Relaxed structures: WMo2VS8

The amount of As in WMo2VS8 was varied, by putting it in place of one S atom (next to 1 Mo and 2 W) in cells of 24 and 12 atoms. In each cell the atoms and the lattice relaxed.

WMo2VS8 (Pmm2), relaxed in r2SCAN+D3(BJ) (VASP):
{"group": "Pmm2", "cell": {"a": 3.17, "b": 12.142, "c": 5.499}, "sites": [["Mo", "1a", 0, 0, 0.8333], ["Mo", "1b", 0, 0.5, 0.1641], ["S", "2g", 0, 0.1279, 0.1679], ["S", "2g", 0, 0.3774, 0.8253], ["S", "2h", 0.5, 0.128, 0.6672], ["S", "2h", 0.5, 0.3756, 0.3389], ["V", "1d", 0.5, 0.5, 0.6686], ["W", "1c", 0.5, 0, 0.3354]]}

WMo2VS8 (Pmm2), relaxed in vdW-DF-C09 (SIESTA):
{"group": "Pmm2", "cell": {"a": 3.152, "b": 11.874, "c": 5.466}, "sites": [["Mo", "1a", 0, 0, 0.8328], ["Mo", "1b", 0, 0.5, 0.1657], ["S", "2g", 0, 0.1329, 0.167], ["S", "2g", 0, 0.3727, 0.8262], ["S", "2h", 0.5, 0.1329, 0.667], ["S", "2h", 0.5, 0.3705, 0.3393], ["V", "1d", 0.5, 0.5, 0.6677], ["W", "1c", 0.5, 0, 0.3347]]}

As substituting for S (next to 1 Mo and 2 W) in WMo2VS8 (Pmm2), 6.25% As, relaxed in r2SCAN+D3(BJ) (VASP):
24
Lattice="-6.3701 0 0 3.185 0.005 5.5217 0 12.033 0.0113" pbc="T T T"
S -3.185 1.531 0.925
As 0 1.719 0.914
Mo -3.185 6.007 0.918
Mo 0 6.02 0.919
S -3.185 10.478 0.922
S 0 10.505 0.932
S -4.785 4.506 1.878
S -1.585 4.506 1.878
S -4.774 7.518 1.883
S -1.596 7.518 1.883
W -4.771 12.026 1.863
W -1.599 12.026 1.863
S -1.594 1.538 3.675
S 1.594 1.538 3.675
V -1.592 6.012 3.703
V 1.592 6.012 3.703
S -1.581 10.478 3.699
S 1.581 10.478 3.699
S -3.185 4.528 4.581
S 0 4.525 4.57
S -3.185 7.497 4.564
S 0 7.493 4.567
Mo -3.185 12.03 4.597
Mo 0 12.034 4.608

As substituting for S (next to 1 Mo and 2 W) in WMo2VS8 (Pmm2), 6.25% As, relaxed in PBE+D3(BJ) (GPAW):
24
Lattice="-6.3224 0 0 3.1612 0.0081 5.4792 0 11.7392 0.0181" pbc="T T T"
S -3.161 1.548 0.914
As 0 1.758 0.899
Mo -3.161 5.857 0.919
Mo 0 5.879 0.923
S -3.161 10.169 0.922
S 0 10.196 0.929
S -4.753 4.342 1.865
S -1.569 4.342 1.865
S -4.736 7.388 1.872
S -1.586 7.388 1.872
W -4.737 11.732 1.854
W -1.586 11.732 1.854
S -1.582 1.555 3.648
S 1.582 1.555 3.648
V -1.578 5.864 3.67
V 1.578 5.864 3.67
S -1.572 10.172 3.679
S 1.572 10.172 3.679
S 0 4.364 4.542
S -3.161 7.364 4.533
S 0 7.361 4.538
S -3.161 4.37 4.559
Mo -3.161 11.738 4.569
Mo 0 11.739 4.578

As substituting for S (next to 1 Mo and 2 W) in WMo2VS8 (Pmm2), 6.25% As, relaxed in vdW-DF-C09 (SIESTA):
24
Lattice="-6.3299 0 0 3.165 0.0065 5.4856 0 11.779 0.0146" pbc="T T T"
S -3.165 1.55 0.917
As 0 1.762 0.902
Mo -3.165 5.884 0.919
Mo 0 5.903 0.923
S -3.165 10.192 0.921
S 0 10.217 0.927
S -4.756 4.358 1.868
S -1.574 4.358 1.868
S -4.743 7.425 1.873
S -1.587 7.425 1.873
W -4.742 11.763 1.853
W -1.588 11.763 1.853
S -1.584 1.558 3.651
S 1.584 1.558 3.651
V -1.58 5.89 3.672
V 1.58 5.89 3.672
S -1.575 10.194 3.678
S 1.575 10.194 3.678
S 0 4.379 4.545
S -3.165 7.399 4.538
S 0 7.396 4.541
S -3.165 4.387 4.559
Mo -3.165 11.77 4.571
Mo 0 11.772 4.58

As substituting for S (next to 1 Mo and 2 W) in WMo2VS8 (Pmm2), 12.5% As, relaxed in r2SCAN+D3(BJ) (VASP) (doubtful):
12
Lattice="-3.166 0 0 0 -0.0248 -5.5174 0 -12.1838 -0.0537" pbc="T T T"
As 0 -10.433 -4.699
Mo 0 -6.104 -4.612
S 0 -1.621 -4.611
S -1.583 -4.591 -3.65
W -1.583 -0.073 -3.714
S -1.583 -7.607 -3.643
S -1.583 -10.709 -1.92
S -1.583 -1.601 -1.863
V -1.583 -6.097 -1.829
S 0 -7.578 -0.951
S 0 -4.602 -0.97
Mo 0 -0.052 -0.911

As substituting for S (next to 1 Mo and 2 W) in WMo2VS8 (Pmm2), 12.5% As, relaxed in PBE+D3(BJ) (GPAW):
12
Lattice="-3.1348 0 0 0 -0.0307 -5.4809 0 -11.8569 -0.068" pbc="T T T"
As 0 -10.074 -4.695
Mo 0 -5.947 -4.583
S 0 -1.632 -4.582
W -1.567 -0.074 -3.678
S -1.567 -7.471 -3.624
S -1.567 -4.421 -3.63
S -1.567 -10.358 -1.927
V -1.567 -5.946 -1.826
S -1.567 -1.623 -1.848
S 0 -4.431 -0.968
S 0 -7.441 -0.939
Mo 0 -0.052 -0.924

As substituting for S (next to 1 Mo and 2 W) in WMo2VS8 (Pmm2), 12.5% As, relaxed in vdW-DF-C09 (SIESTA):
12
Lattice="-3.1392 0 0 0 -0.0274 -5.4896 0 -11.9374 -0.0602" pbc="T T T"
As 0 -10.145 -4.69
Mo 0 -5.975 -4.589
S 0 -1.655 -4.587
W -1.57 -0.088 -3.683
S -1.57 -7.506 -3.624
S -1.57 -4.437 -3.634
S -1.57 -10.441 -1.922
S -1.57 -1.645 -1.851
V -1.57 -5.971 -1.827
S 0 -4.448 -0.966
S 0 -7.476 -0.944
Mo 0 -0.064 -0.922
